Relaxed structures: SrAl2Si2

In SrAl2Si2, every Si atom was replaced by Ga or Ge. Each began in the structure of SrAl2Si2, and the atoms and the lattice relaxed within its symmetry.

SrAl2Ga2 (P-3m1), relaxed in PBE (GPAW):
{"group": "P-3m1", "cell": {"a": 4.237, "c": 7.968}, "sites": [["Al", "2d", "1/3", "2/3", 0.5979], ["Ga", "2d", "1/3", "2/3", 0.2669], ["Sr", "1a", 0, 0, 0]]}

SrAl2Ga2 (P-3m1), relaxed in r2SCAN (our DFT code):
{"group": "P-3m1", "cell": {"a": 4.215, "c": 7.806}, "sites": [["Al", "2d", "1/3", "2/3", 0.6023], ["Ga", "2d", "1/3", "2/3", 0.2714], ["Sr", "1a", 0, 0, 0]]}

SrAl2Ge2 (P-3m1), relaxed in PBEsol (our DFT code):
{"group": "P-3m1", "cell": {"a": 4.214, "c": 7.371}, "sites": [["Al", "2d", "1/3", "2/3", 0.6251], ["Ge", "2d", "1/3", "2/3", 0.2697], ["Sr", "1a", 0, 0, 0]]}

SrAl2Ge2 (P-3m1), held on the lattice of SrAl2Si2, relaxed in PBEsol (our DFT code):
{"group": "P-3m1", "cell": {"a": 4.175, "c": 7.324}, "sites": [["Al", "2d", "1/3", "2/3", 0.6247], ["Ge", "2d", "1/3", "2/3", 0.2685], ["Sr", "1a", 0, 0, 0]]}
